Relaxed structures: BaO2

Shear strain was applied to BaO2 between [110] and [001]. The strain is the decrease of the right angle between them, in hundredths of a radian. Only the atoms relaxed in the strained cells.

BaO2 (I4/mmm), +1.5% shear strain between [110] and [001], relaxed in r2SCAN (VASP) (doubtful):
{"group": "C2/m", "cell": {"a": 5.387, "b": 5.387, "c": 4.329, "beta": 127.62}, "sites": [["Ba", "2a", 0, 0, 0], ["O", "4i", 0.1067, 0.5, 0.2175]]}

BaO2 (I4/mmm), +1.5% shear strain between [110] and [001], relaxed in PBEsol (Quantum ESPRESSO):
{"group": "C2/m", "cell": {"a": 5.36, "b": 5.36, "c": 4.299, "beta": 127.71}, "sites": [["Ba", "2a", 0, 0, 0], ["O", "4i", 0.1065, 0.5, 0.2175]]}

BaO2 (I4/mmm), +3% shear strain between [110] and [001], relaxed in r2SCAN (VASP) (doubtful):
{"group": "C2/m", "cell": {"a": 5.388, "b": 5.387, "c": 4.297, "beta": 127.08}, "sites": [["Ba", "2a", 0, 0, 0], ["O", "4i", 0.1051, 0.5, 0.2176]]}

BaO2 (I4/mmm), +3% shear strain between [110] and [001], relaxed in PBEsol (Quantum ESPRESSO):
{"group": "C2/m", "cell": {"a": 5.361, "b": 5.36, "c": 4.267, "beta": 127.17}, "sites": [["Ba", "2a", 0, 0, 0], ["O", "4i", 0.1041, 0.5, 0.2175]]}

BaO2 (I4/mmm), +4.5% shear strain between [110] and [001], relaxed in r2SCAN (VASP) (doubtful):
{"group": "C2/m", "cell": {"a": 5.388, "b": 5.387, "c": 4.265, "beta": 126.55}, "sites": [["Ba", "2a", 0, 0, 0], ["O", "4i", 0.1028, 0.5, 0.2177]]}

BaO2 (I4/mmm), +4.5% shear strain between [110] and [001], relaxed in PBEsol (Quantum ESPRESSO):
{"group": "C2/m", "cell": {"a": 5.361, "b": 5.36, "c": 4.235, "beta": 126.64}, "sites": [["Ba", "2a", 0, 0, 0], ["O", "4i", 0.1015, 0.5, 0.2176]]}
